Computed properties of Li2ScRuO6 (Fm-3m)

This crystal was derived from K2ScRuO6 (Fm-3m) by replacing K by Li.

We optimised the atoms and lattice with plane-wave PBEsol in Quantum ESPRESSO, keeping the symmetry. For comparison we relaxed it with the machine-learned potential MACE-MPA-0 and LDA (VASP).

Computing times, on virtual CPUs of a shared Intel Xeon server
Method | k-points | One run
PBEsol (Quantum ESPRESSO) | 6×6×6 | 1.9 min on 1 CPU
LDA (VASP) | 6×6×6 | not given
r2SCAN (VASP) | 6×6×6 | not given
MS0 (VASP) | 6×6×6 | not given
MACE-MPA-0 | n/a | under 1 s on 1 CPU
PBEsol+DMFT (w2dynamics) | 12×12×12 | not given
One run is the wall time to compute the 10-atom cell from scratch, at fixed geometry with those k-points, plus any analysis of its bands, orbitals and charges, which differs between methods. DMFT's k-points and times are for primitive cells, which can have fewer atoms, and one run covers its bands and all the iterations of its loop.

A machine-learned potential finds that this structure, once disturbed, distorts and gains at least 141 meV per atom. The density of states is a broadened average over interpolated bands, and can be 20% or more from the value at the Fermi level itself.

The crystal is cubic (Fm-3m). Its primitive cell in POSCAR format:
Li2ScRuO6
1.0
0 3.8852 3.8852
3.8852 0 3.8852
3.8852 3.8852 0
O Li Sc Ru
6 2 1 1
Direct
0.7388 0.2612 0.2612
0.2612 0.7388 0.7388
0.2612 0.7388 0.2612
0.7388 0.2612 0.7388
0.2612 0.2612 0.7388
0.7388 0.7388 0.2612
0.25 0.25 0.25
0.75 0.75 0.75
0 0 0
0.5 0.5 0.5

At 0 K, PBEsol finds a vibration that is very soft or unstable.

Property | PBEsol | MACE-MPA-0 | LDA
Formation energy (eV/atom) | −1.721 | −1.771 | −1.985
Volume per atom (Å³) | 11.73 | 12.21 | 11.45
Density of states at E_F (states/eV per atom) | 0.31 | n/a | 0.30
Highest phonon at Γ (cm⁻¹) | n/a | 838 | n/a

It has no band gap in PBEsol, and the states at the Fermi level are mainly O p and Ru d. The hybrid HSE06 in the program VASP has no result, as it failed a test of convergence. Dynamical mean-field theory (PBEsol+DMFT in w2dynamics; U = 4.8 eV and J = 0.62 eV on Ru d; a static U of 8 eV on O p) describes the paramagnet at 600 K. Such results depend on U and J, and some true Mott insulators stay metals. The paramagnet is a Fermi liquid. It has a mass enhancement of 1.2 and no large unscreened d moment.